Relaxed structures: GeBi2Te4

In GeBi2Te4, one Bi atom in 8 was replaced by Si, Ti or Cd. All runs used one cell of 28 atoms, in which the atoms and the lattice relaxed.

Si substituting for Bi in GeBi2Te4 (R-3m), 1 in 8, relaxed in r2SCAN+rVV10:
{"group": "R3m", "cell": {"a": 8.573, "c": 41.739}, "sites": [["Bi", "3a", 0, 0, 0.5799], ["Bi", "9b", 0.0006, 0.5003, 0.5757], ["Bi", "9b", 0.1686, 0.3371, 0.7557], ["Ge", "3a", 0, 0, 0.0067], ["Ge", "9b", 0.1682, 0.3364, 0.3327], ["Si", "3a", 0, 0, 0.4279], ["Te", "3a", 0, 0, 0.1318], ["Te", "3a", 0, 0, 0.2931], ["Te", "3a", 0, 0, 0.706], ["Te", "3a", 0, 0, 0.8658], ["Te", "9b", 0.0283, 0.5142, 0.1291], ["Te", "9b", 0.1676, 0.3351, 0.6274], ["Te", "9b", 0.1684, 0.3367, 0.2015], ["Te", "9b", 0.1702, 0.3403, 0.0408]]}

Si substituting for Bi in GeBi2Te4 (R-3m), 1 in 8, relaxed in rVV10:
{"group": "R3m", "cell": {"a": 8.77, "c": 41.846}, "sites": [["Bi", "3a", 0, 0, 0.4216], ["Bi", "9b", 0.0026, 0.5013, 0.5758], ["Bi", "9b", 0.1672, 0.3345, 0.7594], ["Ge", "3a", 0, 0, 0.993], ["Ge", "9b", 0.0017, 0.5008, 0.0007], ["Si", "3a", 0, 0, 0.5699], ["Te", "3a", 0, 0, 0.1363], ["Te", "3a", 0, 0, 0.2929], ["Te", "3a", 0, 0, 0.708], ["Te", "3a", 0, 0, 0.866], ["Te", "9b", 0.001, 0.5005, 0.7073], ["Te", "9b", 0.0031, 0.5015, 0.134], ["Te", "9b", 0.0049, 0.5024, 0.2919], ["Te", "9b", 0.179, 0.3581, 0.2018]]}

Ti substituting for Bi in GeBi2Te4 (R-3m), 1 in 8, spin-polarized, relaxed in r2SCAN+rVV10:
{"group": "R3m", "cell": {"a": 8.626, "c": 41.771}, "sites": [["Bi", "3a", 0, 0, 0.4244], ["Bi", "9b", 0.1675, 0.3349, 0.7556], ["Bi", "9b", 0.1679, 0.3359, 0.9095], ["Ge", "3a", 0, 0, 0.0043], ["Ge", "9b", 0.1701, 0.3402, 0.331], ["Te", "3a", 0, 0, 0.1313], ["Te", "3a", 0, 0, 0.2935], ["Te", "3a", 0, 0, 0.7059], ["Te", "3a", 0, 0, 0.8683], ["Te", "9b", 0.0021, 0.501, 0.7051], ["Te", "9b", 0.0224, 0.5112, 0.2908], ["Te", "9b", 0.1672, 0.3344, 0.4645], ["Te", "9b", 0.1815, 0.363, 0.2067], ["Ti", "3a", 0, 0, 0.5827]]}

Ti substituting for Bi in GeBi2Te4 (R-3m), 1 in 8, spin-polarized, relaxed in rVV10:
{"group": "R3m", "cell": {"a": 8.824, "c": 41.57}, "sites": [["Bi", "3a", 0, 0, 0.574], ["Bi", "9b", 0.002, 0.501, 0.5756], ["Bi", "9b", 0.0023, 0.5012, 0.4256], ["Ge", "3a", 0, 0, 0.9963], ["Ge", "9b", 0.0059, 0.5029, 0.002], ["Te", "3a", 0, 0, 0.1342], ["Te", "3a", 0, 0, 0.2929], ["Te", "3a", 0, 0, 0.7076], ["Te", "3a", 0, 0, 0.8658], ["Te", "9b", 0.0002, 0.5001, 0.8663], ["Te", "9b", 0.0327, 0.5163, 0.1288], ["Te", "9b", 0.1681, 0.3362, 0.6275], ["Te", "9b", 0.179, 0.358, 0.0443], ["Ti", "3a", 0, 0, 0.4192]]}

Cd substituting for Bi in GeBi2Te4 (R-3m), 1 in 8, relaxed in r2SCAN+rVV10:
28
Lattice="4.3095 -7.4552 0.0155 8.6117 -0.0042 0.0159 4.3322 -2.5002 13.8561" pbc="T T T"
Ge 10.739 -3.761 0.049
Ge 6.469 -3.738 0.026
Ge 8.623 -7.428 0.05
Ge 0.059 -0.037 0.107
Te 4.293 -2.482 1.648
Te 6.488 -6.189 1.672
Te 10.66 -6.159 1.711
Te 8.6 -2.533 1.673
Bi 4.317 -4.956 3.787
Cd 8.685 -5.017 3.825
Bi 2.176 -1.26 3.785
Bi 6.447 -1.267 3.787
Te 6.531 -3.775 5.397
Te 8.613 -7.443 5.459
Te 10.75 -3.743 5.461
Te 12.915 -7.46 5.552
Te 4.314 -2.494 8.333
Te 6.477 -6.208 8.357
Te 10.758 -6.215 8.363
Te 8.612 -2.511 8.357
Bi 10.766 -8.722 10.123
Bi 15.091 -8.715 10.123
Bi 12.934 -4.967 10.123
Bi 8.645 -4.994 10.164
Te 8.613 -7.473 12.216
Te 12.924 -7.465 12.203
Te 6.441 -3.723 12.217
Te 10.775 -3.729 12.216

Cd substituting for Bi in GeBi2Te4 (R-3m), 1 in 8, relaxed in rVV10:
28
Lattice="4.4174 -7.642 0.0353 8.8257 -0.0053 0.0345 4.4699 -2.5827 13.8946" pbc="T T T"
Ge 6.64 -3.841 0.043
Ge 8.86 -7.623 0.073
Ge 11.027 -3.87 0.073
Ge 0.106 -0.069 0.123
Te 6.613 -6.342 1.732
Te 8.795 -2.562 1.731
Te 4.382 -2.534 1.7
Te 10.869 -6.28 1.814
Bi 4.438 -5.091 3.856
Bi 2.241 -1.3 3.862
Bi 6.623 -1.306 3.857
Cd 8.95 -5.176 3.979
Te 6.71 -3.879 5.482
Te 8.825 -7.655 5.602
Te 11.035 -3.824 5.601
Te 13.229 -7.643 5.664
Te 6.66 -6.379 8.314
Te 11.05 -6.387 8.332
Te 4.451 -2.577 8.275
Te 8.849 -2.588 8.314
Bi 11.074 -8.968 10.107
Bi 15.501 -8.958 10.115
Bi 13.296 -5.117 10.106
Bi 8.906 -5.149 10.154
Te 8.833 -7.657 12.219
Te 13.26 -7.663 12.22
Te 6.605 -3.819 12.218
Te 11.042 -3.829 12.219
